Relaxed structures: PtTa2S6

In PtTa2S6, a fraction x of the Pt atoms was replaced by Sn. Every composition used one cell of 18 atoms with 2 of these sites, and the atoms and the lattice relaxed.

PtTa2S6 (C2/m), relaxed in rev-vdW-DF2 (VASP):
{"group": "C2/m", "cell": {"a": 11.88, "b": 3.265, "c": 9.955, "beta": 115.86}, "sites": [["Pt", "2a", 0, 0, 0], ["S", "4i", 0.0095, 0, 0.241], ["S", "4i", 0.1602, 0.5, 0.5412], ["S", "4i", 0.2192, 0, 0.1271], ["Ta", "4i", 0.1823, 0.5, 0.2917]]}

SnPtTa4S12 (P-1), relaxed in rev-vdW-DF2 (VASP):
{"group": "P-1", "cell": {"a": 6.181, "b": 6.519, "c": 9.466, "alpha": 99.88, "beta": 97.79, "gamma": 105.26}, "sites": [["Pt", "1c", 0, 0.5, 0], ["S", "2i", 0.2168, 0.6153, 0.2422], ["S", "2i", 0.2227, 0.9402, 0.5427], ["S", "2i", 0.2253, 0.4437, 0.5436], ["S", "2i", 0.2271, 0.1216, 0.2619], ["S", "2i", 0.3093, 0.5452, 0.8729], ["S", "2i", 0.3297, 0.0461, 0.859], ["Sn", "1a", 0, 0, 0], ["Ta", "2i", 0.0745, 0.6923, 0.7047], ["Ta", "2i", 0.0766, 0.1969, 0.7033]]}

SnTa2S6 (P-1), relaxed in r2SCAN+D3(BJ) (VASP):
{"group": "P-1", "cell": {"a": 3.234, "b": 6.077, "c": 10.183, "alpha": 73.68, "beta": 80.87, "gamma": 74.57}, "sites": [["S", "2i", 0.0314, 0.2096, 0.7284], ["S", "2i", 0.24, 0.665, 0.8548], ["S", "2i", 0.3423, 0.7719, 0.5434], ["Sn", "1a", 0, 0, 0], ["Ta", "2i", 0.2995, 0.0931, 0.3083]]}

SnTa2S6 (P-1), relaxed in rev-vdW-DF2 (VASP):
{"group": "P-1", "cell": {"a": 3.224, "b": 6.037, "c": 10.323, "alpha": 73.03, "beta": 81.08, "gamma": 74.54}, "sites": [["S", "2i", 0.0344, 0.2118, 0.7233], ["S", "2i", 0.2459, 0.6562, 0.8531], ["S", "2i", 0.3448, 0.7689, 0.5421], ["Sn", "1a", 0, 0, 0], ["Ta", "2i", 0.2976, 0.0965, 0.3087]]}
